Hf2ZrTaSe2Te6 (P1)

Hf2ZrTaSe2Te6 was modelled from HfZrSeTe3 (Cm; itself made from ZrTe2 by substitution) by replacing 50% of the Zr by Ta in an ordered pattern.

The geometry is from r2SCAN+D3(BJ) (our DFT code, 500 eV cutoff). Values from the hybrid HSE06+D3(BJ) (our DFT code) and rVV10 (our DFT code) follow a separate relaxation.

Computing times, on virtual CPUs of a shared AMD EPYC server
Method | k-points | One run
r2SCAN+D3(BJ) (our DFT code) | 5×5×5 | 3 min on 2 CPUs
rVV10 (our DFT code) | 5×5×5 | 2.2 min on 2 CPUs
LAK (VASP) | 5×5×5 | not given
MGGAC (VASP) | 5×5×5 | not given
HSE06+D3(BJ) (our DFT code) | 5×5×5 | 2.2 min on 12 CPUs
One run is the wall time to compute the 12-atom cell from scratch, at fixed geometry with those k-points, plus any analysis of its bands, orbitals and charges, which differs between methods.

HSE06+D3(BJ) (our DFT code): In tests on layered crystals, this functional made a layer's own lattice about 1% too small, and put the layers about 3% too close. HSE06+D3(BJ) tends to make a metal's bands too wide and its moments too large, so a GGA is often nearer to measurement. The density of states is a broadened average over interpolated bands, and can be 20% or more from the value at the Fermi level itself.

Triclinic, P1 (No. 1), with a = 7.670 Å, b = 7.672 Å, c = 7.719 Å, α = 75.8°, β = 60.4°, γ = 60.1°
Se (0.044, 0.179, 0.231), (0.563, 0.660, 0.231)
Ta (0.995, 0.496, 0.002)
Zr (0.492, 0.997, 0.011)
Te (0.458, 0.338, 0.741), (0.968, 0.828, 0.740), (0.529, 0.168, 0.278), (0.027, 0.663, 0.269), (0.965, 0.334, 0.737), (0.463, 0.830, 0.736)
Hf (0.998, 0.004, 0.011), (0.498, 0.503, 0.012)

Formation energy (eV/atom): r2SCAN+D3(BJ) gives −0.960, HSE06+D3(BJ) gives −0.954, rVV10 gives −0.750
Volume per atom (Å³): r2SCAN+D3(BJ) gives 28.53, HSE06+D3(BJ) gives 25.94, rVV10 gives 29.25
Bulk modulus (GPa): rVV10 gives 31
Density of states within 0.4 eV of E_F (states/eV per atom): r2SCAN+D3(BJ) gives 0.38, HSE06+D3(BJ) gives 0.30, rVV10 gives 0.43

It has no band gap in r2SCAN+D3(BJ). It has none in HSE06+D3(BJ) either.

At 0 K, r2SCAN+D3(BJ) finds no imaginary vibration at the zone centre. Its r2SCAN+D3(BJ) energy of mixing from HfZrSeTe3 and HfTaSeTe3 in the Cm structure is +4 meV/atom.